Computed properties of Ir2Ni2GeSi (P4mm)

This crystal was built from Pt2Ni2GeSi (P4mm) by replacing Pt by Ir.

Method
Structure relaxed by r2SCAN in our DFT code. Relaxed separately: the hybrid HSE06 (our DFT code).

Computing times, on virtual CPUs of a shared AMD EPYC server
Method | k-points | One run
r2SCAN (our DFT code) | 11×11×6 | 58 s on 1 CPU
LAK (VASP) | 11×11×6 | not given
HSE06 (our DFT code) | 9×9×5 | 74 s on 4 CPUs
PBEsol+DMFT (w2dynamics) | 14×14×8 | not given
One run is the wall time to compute the 6-atom cell from scratch, at fixed geometry with those k-points, plus any analysis of its bands, orbitals and charges, which differs between methods. DMFT's k-points and times are for primitive cells, which can have fewer atoms, and one run covers its bands and all the iterations of its loop.

The properties listed below are for a state with no moment on Ni. The plasma energy is the unscreened one, from the bands' slopes on the Fermi surface, which was sampled on a fine grid of its own, and not on the k-mesh. It is not the plasmon's energy, which is shifted by transitions between bands. Among metals that have been measured, Drude fits to optical data mostly come within 10% of such values for simple and noble metals. They are up to about 40% lower for transition metals and their compounds, and lower still for strongly correlated ones. The mean over directions is a root mean square. Spin-orbit coupling can matter with Ir: in tests on metals with 5d elements, it lowered the plasma energy by 5% typically and 17% at most. The product ρλ of resistivity and mean free path follows from the Fermi surface alone, which was sampled on a fine grid of its own, and not on the k-mesh. It assumes one mean free path λ for all electrons, and gives neither ρ nor λ by itself. The smaller it is, the less resistivity a thin film's or wire's surfaces add. As a guide to real films it is rough: among metals that have been measured, fits to resistivity against thickness match it for some, and are larger for most, at times tenfold. The mean over directions is a harmonic one. Spin-orbit coupling can matter with Ir: in tests on W and Pt, it raised ρλ by 10 to 25%. HSE06 tends to make a metal's bands too wide and its moments too large, so a GGA is often nearer to measurement.

Structure
The crystal is tetragonal (P4mm). Its primitive cell in fractional coordinates:
a, b, c = 3.548, 3.548, 6.054 Å; α, β, γ = 90°, 90°, 90°
Si 0.5 0.5 0.2466
Ni 0.5 0 0.999
Ni 0 0.5 0.999
Ge 0 0 0.7359
Ir 0 0 0.3357
Ir 0.5 0.5 0.6307

Properties
Property | r2SCAN | HSE06
Formation energy (eV/atom) | −0.313 | −0.380
Volume per atom (Å³) | 12.70 | 12.56
Drude plasma energy (mean over directions), in eV | 3.47 | n/a
Resistivity times mean free path, ρλ (mean over directions), in 10⁻¹⁶ Ω m² | 11.5 | n/a

It has no band gap in r2SCAN, and the states at the Fermi level are mainly Ir d and Ni d. It has none in HSE06 either. Dynamical mean-field theory (PBEsol+DMFT in w2dynamics; U = 8.5 eV and J = 0.93 eV on Ni d) describes the paramagnet at 600 K. Such results depend on U and J. The paramagnet is a Fermi liquid. It has a mass enhancement of 1.2 and no large unscreened d moment.

Stability
At 0 K, PBEsol in our DFT code finds an imaginary vibration in a supercell of 192 atoms, which may only come from too few k-points.